Relaxed structures: YRhPO

Films of YRhPO with (100) faces were cut to different thicknesses. Each has the bulk's composition, and bare surfaces. Indices refer to the conventional cell of the ordered crystal (P4/nmm). The in-plane lattice was held at the bulk's, and all atoms relaxed.

The (100) surface of YRhPO (P4/nmm), 3.9 Å film, relaxed in r2SCAN (VASP):
8
Lattice="3.9325 0 0 0 8.0414 0 0 0 14.9557" pbc="T T F"
P 1.966 7.128 6.206
Rh 0 0.042 6.57
O 0 3.579 6.582
Y 1.966 2.739 7.101
Y 0 5.302 7.855
O 1.966 4.462 8.374
Rh 1.966 8 8.385
P 0 0.913 8.75

The (100) surface of YRhPO (P4/nmm), 3.9 Å film, relaxed in PBEsol (VASP):
8
Lattice="3.9104 0 0 0 7.8989 0 0 0 14.9557" pbc="T T F"
P 1.955 6.982 6.205
Rh 0 0.048 6.573
O 0 3.529 6.574
Y 1.955 2.686 7.078
Y 0 5.213 7.878
O 1.955 4.37 8.382
Rh 1.955 7.851 8.382
P 0 0.917 8.751

The (100) surface of YRhPO (P4/nmm), 5.9 Å film, relaxed in r2SCAN (VASP):
12
Lattice="3.9325 0 0 0 8.0414 0 0 0 16.9114" pbc="T T F"
P 1.966 6.957 6.363
O 0 3.823 6.525
Y 1.966 2.914 6.631
Rh 0 8.021 6.582
Rh 1.966 0.056 8.456
P 0 1.234 8.456
O 1.966 4.065 8.456
Y 0 5.119 8.456
Y 1.966 2.914 10.281
Rh 0 8.021 10.33
O 0 3.823 10.387
P 1.966 6.957 10.549

The (100) surface of YRhPO (P4/nmm), 5.9 Å film, relaxed in PBEsol (VASP):
12
Lattice="3.9104 0 0 0 7.8989 0 0 0 16.9114" pbc="T T F"
P 1.955 6.802 6.375
O 0 3.765 6.534
Y 1.955 2.858 6.646
Rh 0 7.878 6.587
Rh 1.955 0.047 8.456
P 0 1.244 8.456
O 1.955 4.002 8.456
Y 0 5.049 8.456
Y 1.955 2.858 10.265
Rh 0 7.878 10.325
O 0 3.765 10.378
P 1.955 6.802 10.536

The (100) surface of YRhPO (P4/nmm), 7.8 Å film, relaxed in r2SCAN (VASP):
16
Lattice="3.9325 0 0 0 8.0414 0 0 0 18.8672" pbc="T T F"
P 1.966 6.783 6.394
O 0 3.637 6.466
Rh 0 7.848 6.611
Y 1.966 2.729 6.687
Y 0 5.005 8.23
P 0 1.164 8.419
O 1.966 3.927 8.476
Rh 1.966 7.996 8.472
Rh 0 0.045 10.395
O 0 4.115 10.391
P 1.966 6.878 10.449
Y 1.966 3.037 10.638
Y 0 5.313 12.18
Rh 1.966 0.194 12.257
O 1.966 4.405 12.401
P 0 1.259 12.473

The (100) surface of YRhPO (P4/nmm), 7.8 Å film, relaxed in PBEsol (VASP):
16
Lattice="3.9104 0 0 0 7.8989 0 0 0 18.8672" pbc="T T F"
P 1.955 6.676 6.398
O 0 3.606 6.481
Rh 0 7.75 6.62
Y 1.955 2.701 6.694
Y 0 4.947 8.256
P 0 1.193 8.441
O 1.955 3.871 8.484
Rh 1.955 7.868 8.477
Rh 0 0.03 10.39
O 0 4.028 10.383
P 1.955 6.705 10.426
Y 1.955 2.952 10.612
Rh 1.955 0.149 12.247
Y 0 5.198 12.173
O 1.955 4.293 12.386
P 0 1.222 12.469
